Computed properties of Fe2Co2PdPtNi2 (R3m)

This crystal was derived from FeCoPtNi (R3m; itself made from Ni3Fe by substitution) by making a 1 + 1 superlattice of Pt and Pd (0001) planes.

We optimised the atoms and lattice with plane-wave PBE, keeping the symmetry. We then ran r2SCAN on the result. For comparison we relaxed it with the machine-learned potential PET-OMat-S.

Computing times, on virtual CPUs of a shared Intel Xeon (Granite Rapids) server
Method | k-points | One run
PBE | 8×8×8 | 93 s on 8 CPUs
r2SCAN | 8×8×8 | 14 min on 1 CPU
PET-OMat-S | n/a | under 1 s on 1 CPU
One run is the wall time to compute the 8-atom cell from scratch, at fixed geometry with those k-points, plus any analysis of its bands, orbitals and charges, which differs between methods.

The density of states is a broadened average over interpolated bands, and can be 20% or more from the value at the Fermi level itself. Bulk Fe2Co2PdPtNi2 (1 + 1 superlattice) was computed with parallel spins. At its relaxed geometry under PBE, the lower of two antiparallel starts ends within 15 meV per magnetic atom, so the true order is left open.

The crystal is trigonal (R3m). Its primitive cell in extended XYZ format, in Å:
8
Lattice="1.3199 -2.2861 0 -2.6398 0 0 -1.3199 0.762 -16.7066" pbc="T T T"
Fe 0 -1.524 -16.602
Fe -1.32 -0.762 -8.267
Co -1.32 -0.762 -14.579
Co -2.64 0 -6.247
Ni -2.64 0 -12.646
Ni 0 -1.524 -4.309
Pd 0 -1.524 -10.441
Pt -1.32 -0.762 -2.088

At 0 K, PET-OMat-S finds a vibration that is very soft or unstable. In PBE it is unstable against its elements.

Formation energy (eV/atom): PBE gives 0.047, PET-OMat-S gives 0.029
Spin moment per atom (μB): PBE gives 1.39, r2SCAN gives 1.45
Volume per atom (Å³): PBE gives 12.60, PET-OMat-S gives 12.47
Density of states within 0.4 eV of E_F (states/eV per atom): PBE gives 1.24, r2SCAN gives 1.07

It has no band gap in PBE, and the states at the Fermi level are mainly Co d, Ni d and Fe d.